Crystal record: HfV4C3 (P63/mmc)

The starting structure is that of Nb4AlC3 (P6_3/mmc), with Nb replaced by V and Al replaced by Hf.

We optimised the atoms and lattice with plane-wave r2SCAN in VASP, keeping the symmetry. For comparison we relaxed it with PBEsol (VASP) and the machine-learned potential PET-MAD-S 1.6.

Computing times, on virtual CPUs of a shared Intel Xeon server
Method | k-points | One run
r2SCAN (VASP) | 13×13×2 | not given
r2SCAN (GPAW) | 13×13×2 | 4.9 min on 8 CPUs
PBEsol (VASP) | 13×13×2 | not given
PET-MAD-S 1.6 | n/a | under 1 s on 1 CPU
One run is the wall time to compute the 16-atom cell from scratch, at fixed geometry with those k-points, plus any analysis of its bands, orbitals and charges, which differs between methods.

A machine-learned potential finds that this structure, once disturbed, distorts and gains at least 6 meV per atom. The formation energy's elemental references include diamond-cubic C. The density of states is a broadened average over interpolated bands, and can be 20% or more from the value at the Fermi level itself. The k-mesh alone can make changes of about 3% in the density of states, so its trend here is hardly resolved.

The crystal is hexagonal (P63/mmc). Its primitive cell in POSCAR format:
HfV4C3
1.0
0 2.5479 1.471
0 -2.5479 1.471
23.8582 0 0
C V Hf
6 8 2
Direct
0.3333 0.6667 0.8976
0.6667 0.3333 0.3976
0.6667 0.3333 0.1024
0 0 0.5
0.3333 0.6667 0.6024
0 0 0
0 0 0.8533
0 0 0.3533
0 0 0.1467
0 0 0.6467
0.6667 0.3333 0.949
0.3333 0.6667 0.449
0.3333 0.6667 0.051
0.6667 0.3333 0.551
0.3333 0.6667 0.25
0.6667 0.3333 0.75

Formation energy (eV/atom): r2SCAN gives −0.503, PBEsol gives −0.453, PET-MAD-S 1.6 gives −0.514
Volume per atom (Å³): r2SCAN gives 11.18, PBEsol gives 10.94, PET-MAD-S 1.6 gives 11.22
Bulk modulus (GPa): PET-MAD-S 1.6 gives 189
Density of states within 0.4 eV of E_F (states/eV per atom): r2SCAN gives 0.67, PBEsol gives 0.69

It has no band gap in r2SCAN, and the states at the Fermi level are mainly V d.

At 0 K, PET-MAD-S 1.6 finds no imaginary vibration in a supercell of 64 atoms.